Trigonal CdAuAlSe4 from first principles

This crystal was derived from ZnAuGaO4 (R3m; itself made from InGaZnO4 by substitution) by replacing Ga by In, then replacing In by Al, then replacing Zn by Cd, then replacing O by Se.

Method
We optimised the atoms and lattice with plane-wave PBEsol in VASP, keeping the symmetry. For comparison we relaxed it with the machine-learned potential MACE-MPA-0.

Computing times, on virtual CPUs of a shared server
Method | k-points | One run
PBEsol (VASP) | 11×11×11 | 3.6 min on 2 CPUs
MACE-MPA-0 | n/a | under 1 s on 1 CPU
One run is the wall time to compute the 7-atom cell from scratch, at fixed geometry with those k-points, plus any analysis of its bands, orbitals and charges, which differs between methods.

The cell's proportions changed by 23% as it relaxed. A machine-learned potential finds that this structure, once disturbed, distorts and gains at least 31 meV per atom. The density of states is a broadened average over interpolated bands, and can be 20% or more from the value at the Fermi level itself.

Structure
The crystal is trigonal, R3m (No. 160, hexagonal axes), with a = 3.962 Å, c = 37.885 Å. Its sites are Se 3a (0, 0, 0.7015), 3a (0, 0, 0.2992), 3a (0, 0, 0.8921), 3a (0, 0, 0.1377); Cd 3a (0, 0, 0.7695); Al 3a (0, 0, 0.2002); Au 3a (0, 0, 0.0000).

Properties
Method | Formation energy (eV/atom) | Volume per atom (Å³) | Density of states at E_F (states/eV per atom)
PBEsol | −0.304 | 24.52 | 0.36
MACE-MPA-0 | −0.353 | 26.28 | n/a

It has no band gap in PBEsol.

Stability
At 0 K, MACE-MPA-0 finds almost no stiffness against one strain.